Orthorhombic HoReFe11 from first principles

The starting structure is Materials Project mp-1224069.

VASP relaxed the atoms and the lattice in PBE, with PBE PAW potentials (Fe_pv, Ho_3, Re), a 520 eV cutoff, Gaussian smearing of 0.1 eV and 6×6×6 k-points along the computed cell's own vectors. The spins are collinear and spin–orbit coupling is left out, so no moment has an orbital part. An atom's moment is the part within a sphere round it, so the atoms' moments needn't add up to the cell's. In a test, such moments on V to Ni lay typically 0.2 to 0.4 μB from measured ordered moments. In a test, a search of spin orders like the one below ended with antiparallel spins for three in four known antiferromagnets, and with parallel ones for seven in eight ferromagnets.

Computing times, on virtual CPUs of a shared Intel Xeon server
Method | k-points | Work | Runs | Total CPU time
PBE (VASP) | 6×6×6 | 1 cell of 13 atoms, relaxed | 8 | 13 h
A total includes any relaxation, mostly from another method's geometry, and further runs for band edges, spin states, other properties or references, whose cells and meshes can differ.

The 4f electrons of Ho are frozen in the core, as in Ho³⁺, so no computed moment includes theirs. By Hund's rules the free ion has 10 μB, from spin and orbit together, and a crystal's field can lower that. The PBE formation energy is against the pure elements, each relaxed by the same method, and has no fitted corrections. In a test on known compounds, such values lay typically 0.05 eV per atom from measured enthalpies, and over 0.18 in one case of ten. It doesn't show whether the crystal is stable against other compounds.

The crystal is orthorhombic, Imm2 (No. 44), with a = 4.673 Å, b = 8.396 Å, c = 8.502 Å. These and the sites are of the conventional cell, and the computed one has 13 atoms.

Element | Site | Position | Spin moment in PBE, without the 4f electrons of Ho (μB)
Fe | 8e | 0.2504, 0.2500, 0.2494 | 1.75
Fe | 2b | 0, 1/2, 0.2697 | 2.21
Fe | 2b | 1/2, 0, 0.2301 | 1.91
Fe | 4d | 0, 0.2775, 0.5016 | 2.20
Fe | 2a | 0, 0, 0.6396 | 2.05
Fe | 4d | 0, 0.3588, 0.0009 | 2.48
Ho | 2a | 0, 0, 0.9945 | −0.36
Re | 2a | 0, 0, 0.3633 | −0.54

Net spin moment of the 13-atom cell, without the 4f electrons of Ho: PBE gives 21.37 μB
Formation energy: PBE gives −0.026 eV/atom
Volume: PBE gives 12.83 Å³ per atom

In PBE the state given has antiparallel spins that don't cancel, and no gap or one of under 0.1 eV. Its spins started with sizes of 3 μB on Fe. The crystal was first relaxed from a start with parallel spins, and two other patterns of signs were then tried at that geometry. The first state is the one given. The nearest other had antiparallel spins that cancel, and lay 113 meV per atom of Fe above it. An order that wasn't tried may lie lower. The relaxation kept the symmetry of the atoms and their starting spins. Any distortions of under 0.02 Å were then averaged out.